Ta2MoAl8Ni (P3m1)

This crystal was derived from Ta2MoCo8Ni (P3m1; itself made from TaCo3 by substitution) by replacing Co by Al.

The geometry is from r2SCAN (VASP, 450 eV cutoff) under symmetry constraints. Single-point runs followed with SOGGA (VASP). Values from PBEsol (VASP) and the machine-learned potential PET-OMat-S follow a separate relaxation.

Computing times, on virtual CPUs of a shared Intel Xeon server
Method | k-points | One run
r2SCAN (VASP) | 8×8×4 | not given
r2SCAN (GPAW) | 8×8×4 | 10 min on 8 CPUs
PBEsol (VASP) | 8×8×4 | not given
SOGGA (VASP) | 8×8×4 | not given
PET-OMat-S | n/a | under 1 s on 1 CPU
One run is the wall time to compute the 12-atom cell from scratch, at fixed geometry with those k-points, plus any analysis of its bands, orbitals and charges, which differs between methods.

The properties listed below are for a state with no moment on Ni. SOGGA is a GGA for solids, which keeps the gradient expansion to second order. The density of states is a broadened average over interpolated bands, and can be 20% or more from the value at the Fermi level itself.

The crystal is trigonal (P3m1). Its primitive cell in extended XYZ format, in Å:
12
Lattice="5.1089 0 0 -2.5544 4.4244 0 0 0 7.8969" pbc="T T T"
Al 0 0 3.946
Al 0 1.507 6.021
Al -1.249 3.671 6.021
Al 1.249 3.671 6.021
Al 2.554 2.93 1.876
Al 3.815 0.747 1.876
Al 1.294 0.747 1.876
Al 2.554 1.475 4.457
Ni 0 0 0.013
Mo 0 2.95 3.4
Ta 0 2.95 0.547
Ta 2.554 1.475 7.379

Formation energy (eV/atom): r2SCAN gives −0.302, PBEsol gives −0.246, PET-OMat-S gives −0.235
Volume per atom (Å³): r2SCAN gives 14.87, PBEsol gives 14.85, PET-OMat-S gives 15.16
Bulk modulus (GPa): PET-OMat-S gives 134
Density of states within 0.4 eV of E_F (states/eV per atom): r2SCAN gives 0.29, PBEsol gives 0.33, SOGGA gives 0.33

It has no band gap in r2SCAN, and the states at the Fermi level are mainly Mo d and Ta d. The force field EAM disagrees on the volume per atom, giving 16.38 Å³.

At 0 K, PET-OMat-S finds no imaginary vibration in a supercell of 48 atoms.